Relaxed structures: MnP2O7

In MnP2O7, the spins of the Mn atoms were started parallel, alternating in sign from one plane of Mn to the next, or absent. Indices refer to the conventional cell of the ordered crystal (P63/m). The atoms, the lattice and the sizes of the moments relaxed in each state.

MnP2O7 (P63/m), spins ferromagnetic, relaxed in PBEsol:
{"group": "P6_3/m", "cell": {"a": 4.811, "c": 12.288}, "sites": [["Mn", "2b", 0, 0, 0], ["O", "2d", "1/3", "2/3", 0.75], ["O", "12i", 0.0536, 0.7147, 0.5891], ["P", "4f", "1/3", "2/3", 0.6217]]}

MnP2O7 (P63/m), spins alternating (0001) planes, relaxed in PBEsol:
{"group": "P6_3/m", "cell": {"a": 4.811, "c": 12.288}, "sites": [["Mn", "2b", 0, 0, 0], ["O", "2c", "1/3", "2/3", 0.25], ["O", "12i", 0.0537, 0.7147, 0.0891], ["P", "4f", "1/3", "2/3", 0.1217]]}

MnP2O7 (P63/m), no spin, relaxed in PBEsol:
{"group": "P6_3/m", "cell": {"a": 4.869, "c": 12.177}, "sites": [["Mn", "2b", 0, 0, 0], ["O", "2d", "1/3", "2/3", 0.75], ["O", "12i", 0.0646, 0.7257, 0.5878], ["P", "4f", "1/3", "2/3", 0.6204]]}
